Relaxed structures: WSnS4

Sheets with different numbers of (100) layers were taken from layered WSnS4, stacked as in the bulk. Indices refer to the conventional cell of the ordered crystal (C2/m). Each sheet stands free in vacuum, and its atoms and in-plane lattice relaxed.

WSnS4 (C2/m), relaxed in rev-vdW-DF2 (Quantum ESPRESSO):
{"group": "C2/m", "cell": {"a": 24.294, "b": 3.343, "c": 6.374, "beta": 103.77}, "sites": [["S", "4i", 0.0591, 0.5, 0.8683], ["S", "4i", 0.0606, 0, 0.4346], ["S", "4i", 0.1885, 0.5, 0.9809], ["S", "4i", 0.1937, 0, 0.5714], ["Sn", "4i", 0.1296, 0.5, 0.2906], ["W", "4i", 0.1229, 0, 0.7815]]}

A sheet of WSnS4 (C2/m), 1 layer, relaxed in r2SCAN+D3(BJ) (VASP):
6
Lattice="6.2511 0 0 0 3.3566 0 0 0 16.2065" pbc="T T F"
S 3.834 0 6.537
S 1.115 1.678 6.575
W 2.004 0 8.092
Sn 5.086 1.678 8.092
S 3.834 0 9.646
S 1.115 1.678 9.609

A sheet of WSnS4 (C2/m), 1 layer, relaxed in rev-vdW-DF2 (Quantum ESPRESSO):
6
Lattice="6.3552 0 0 0 3.3287 0 0 0 16.2065" pbc="T T F"
S 3.86 0 6.52
S 1.146 1.664 6.557
W 2.056 0 8.092
Sn 5.204 1.664 8.092
S 1.146 1.664 9.626
S 3.86 0 9.663

A sheet of WSnS4 (C2/m), 2 layers, relaxed in r2SCAN+D3(BJ) (VASP):
12
Lattice="6.2554 0 0 0 3.3559 0 0 0 22.0262" pbc="T T F"
S 3.807 0 6.481
S 1.078 1.678 6.488
W 1.96 0 8.005
Sn 5.045 1.678 8.05
S 1.068 1.678 9.519
S 3.769 0 9.589
S 5.215 1.678 12.437
S 1.66 0 12.507
Sn 3.939 0 13.976
W 0.768 1.678 14.021
S 1.65 0 15.538
S 5.177 1.678 15.545

A sheet of WSnS4 (C2/m), 2 layers, relaxed in rev-vdW-DF2 (Quantum ESPRESSO):
12
Lattice="6.3534 0 0 0 3.3459 0 0 0 22.0262" pbc="T T F"
S 3.84 0 6.498
S 1.12 1.673 6.507
W 2.017 0 8.038
Sn 5.157 1.673 8.081
S 3.803 0 9.642
S 1.112 1.673 9.565
S 5.321 1.673 12.384
S 1.659 0 12.461
Sn 3.967 0 13.945
W 0.754 1.673 13.988
S 1.65 0 15.519
S 5.285 1.673 15.528

A sheet of WSnS4 (C2/m), 4 layers, relaxed in r2SCAN+D3(BJ) (VASP):
24
Lattice="6.2645 0 0 0 3.3559 0 0 0 33.7866" pbc="T T F"
S 3.792 0 6.401
S 1.055 1.678 6.395
W 1.935 0 7.907
Sn 5.022 1.678 7.981
S 1.042 1.678 9.424
S 3.735 0 9.508
S 5.199 1.678 12.3
S 1.598 0 12.429
Sn 3.89 0 13.786
W 0.703 1.678 13.962
S 5.083 1.678 15.404
S 1.582 0 15.457
S 3.882 0 18.33
S 0.381 1.678 18.383
W 4.761 1.678 19.824
Sn 1.575 0 20
S 3.867 0 21.357
S 0.265 1.678 21.486
S 1.729 0 24.279
S 4.423 1.678 24.362
Sn 0.442 1.678 25.806
W 3.529 0 25.879
S 1.672 0 27.386
S 4.41 1.678 27.391

A sheet of WSnS4 (C2/m), 4 layers, relaxed in rev-vdW-DF2 (Quantum ESPRESSO):
24
Lattice="6.3688 0 0 0 3.3498 0 0 0 33.7866" pbc="T T F"
S 3.806 0 6.469
S 1.07 1.675 6.462
W 1.972 0 7.984
Sn 5.115 1.675 8.07
S 1.072 1.675 9.517
S 3.746 0 9.611
S 5.313 1.675 12.303
S 1.577 0 12.442
Sn 3.923 0 13.795
W 0.686 1.675 13.995
S 5.194 1.675 15.444
S 1.596 0 15.496
S 3.96 0 18.29
S 0.362 1.675 18.343
W 4.869 1.675 19.791
Sn 1.632 0 19.992
S 3.979 0 21.344
S 0.242 1.675 21.484
S 1.809 0 24.176
S 4.483 1.675 24.269
Sn 0.44 1.675 25.717
W 3.584 0 25.803
S 1.75 0 27.318
S 4.485 1.675 27.325
